Relaxed structures: Ti5Au2Al

One point defect at a time was put into Ti5Au2Al: Al-on-Ti antisite (next to 2 Al, 4 Au and 6 Ti); Au vacancy. The perfect cell has 32 atoms. Its lattice was held, and the atoms relaxed.

A neutral Al-on-Ti antisite (next to 2 Al, 4 Au and 6 Ti) in Ti5Au2Al (I4/mmm), 32-atom cell, relaxed in r2SCAN:
32
Lattice="-8.0913 0 0 0 8.0913 0 2.0228 2.0228 -8.1484" pbc="T T T"
Ti -6.066 2.053 -8.129
Ti -6.069 6.039 -8.128
Al -4.054 8.088 -8.141
Al 0.009 8.091 -8.142
Ti -6.067 8.089 -6.161
Ti -4.017 2.017 -6.12
Ti -0.027 2.017 -6.123
Ti -6.068 4.047 -6.108
Al -2.024 4.044 -6.14
Ti -4.016 6.074 -6.115
Ti -0.031 6.074 -6.118
Ti -2.024 8.092 -6.143
Au -4.012 4.047 -4.232
Au -0.034 4.048 -4.234
Au -4.058 8.091 -4.233
Au 0.013 8.09 -4.235
Au -6.073 2.028 -3.967
Au -2.018 1.992 -3.902
Au -6.068 6.063 -3.945
Au -2.023 6.1 -3.879
Ti -4.056 2.024 -2.058
Ti 0.008 2.025 -2.023
Ti -6.07 4.039 -2.032
Ti -2.023 4.039 -1.999
Ti -4.055 6.067 -1.99
Ti 0.01 6.065 -1.999
Ti -6.07 8.098 -2.011
Ti -2.019 8.098 -2.002
Al -6.078 2.026 -0.024
Al -2.014 2.024 -0.023
Ti -4.046 4.069 -0.008
Ti -4.049 8.067 -0.011

A neutral Al-on-Ti antisite (next to 2 Al, 4 Au and 6 Ti) in Ti5Au2Al (I4/mmm), 32-atom cell, relaxed in PBEsol:
32
Lattice="-8.0286 0 0 0 8.0286 0 2.0072 2.0072 -8.0576" pbc="T T T"
Al -4.022 8.025 -8.052
Al 0.009 8.029 -8.052
Ti -6.019 2.038 -8.044
Ti 2.003 5.991 -8.041
Ti -3.993 1.999 -6.056
Ti -0.02 1.998 -6.058
Ti -6.021 4.016 -6.055
Ti -3.99 6.03 -6.051
Ti -0.024 6.03 -6.052
Ti -6.02 8.026 -6.097
Ti -2.008 8.029 -6.075
Al -2.007 4.012 -6.03
Au -3.994 4.017 -4.141
Au -0.021 4.016 -4.139
Au -4.024 8.027 -4.144
Au 0.01 8.027 -4.144
Au -6.025 2.011 -3.967
Au -2.003 1.98 -3.901
Au -6.021 6.018 -3.949
Au -2.008 6.049 -3.882
Ti -4.025 2.008 -2.033
Ti 0.008 2.01 -1.997
Ti -6.021 4.009 -2.009
Ti -2.009 4.01 -1.976
Ti -4.024 6.02 -1.968
Ti 0.01 6.019 -1.977
Ti -6.021 8.033 -1.991
Ti -2.006 8.033 -1.984
Al -6.027 2.011 -0.022
Al -2.002 2.007 -0.022
Ti -4.012 4.033 -0.004
Ti -4.017 8.009 -0.007

A neutral Au vacancy in Ti5Au2Al (I4/mmm), 32-atom cell, relaxed in r2SCAN:
31
Lattice="-8.0913 0 0 0 8.0913 0 2.0228 2.0228 -8.1484" pbc="T T T"
Ti -6.068 2.024 -8.146
Ti -2.024 6.067 -8.128
Ti -4.037 2.02 -6.129
Ti -0.01 2.021 -6.13
Ti -2.02 4.037 -6.111
Ti -6.071 4.054 -6.129
Ti -4.055 6.071 -6.111
Ti 0.008 6.069 -6.112
Ti -6.07 8.081 -6.13
Ti -2.022 8.1 -6.112
Au -4.005 4.086 -4.197
Au -0.04 4.085 -4.194
Au -4.006 8.052 -4.194
Au -0.038 8.053 -4.197
Au -6.067 2.024 -3.984
Au -2.024 2.024 -3.911
Au -6.068 6.067 -3.911
Ti -4.042 2.025 -2.02
Ti -0.002 2.022 -2.025
Ti -6.066 4.049 -2.02
Ti -2.025 4.083 -2.04
Ti -4.008 6.066 -2.04
Ti -0.039 6.069 -2.045
Ti -6.07 8.089 -2.025
Ti -2.022 8.052 -2.045
Ti -4.046 0.002 -0.002
Al -6.069 2.023 -0.005
Al -2.023 2.023 -0.006
Ti -8.09 4.045 -0.002
Al -6.068 6.068 -0.006
Al -2.023 6.068 -0.02

A neutral Au vacancy in Ti5Au2Al (I4/mmm), 32-atom cell, relaxed in PBEsol:
31
Lattice="-8.0286 0 0 0 8.0286 0 2.0072 2.0072 -8.0576" pbc="T T T"
Ti -2.008 6.021 -8.042
Ti -4.003 2.006 -6.065
Ti -0.012 2.007 -6.065
Ti -6.023 4.025 -6.065
Ti -6.021 8.017 -6.065
Ti -2.006 4.014 -6.041
Ti -4.014 6.023 -6.041
Ti 0 6.02 -6.041
Ti -2.008 8.028 -6.041
Au -3.982 4.047 -4.12
Au -0.031 4.045 -4.116
Au -3.983 7.997 -4.116
Au -0.03 7.998 -4.12
Au -6.02 2.008 -3.969
Au -2.008 2.008 -3.908
Au -6.021 6.021 -3.908
Ti -4.012 2.008 -1.999
Ti -0.002 2.004 -2.002
Ti -6.02 4.017 -1.999
Ti -2.008 4.055 -2.018
Ti -3.973 6.021 -2.018
Ti -0.042 6.024 -2.021
Ti -6.024 8.026 -2.002
Ti -2.005 7.987 -2.021
Ti -4.014 0.001 -0.003
Ti 0 0 0
Al -6.02 2.008 -0.005
Al -2.008 2.009 -0.008
Ti 0.001 4.014 -0.003
Al -6.02 6.02 -0.008
Al -2.009 6.02 -0.014
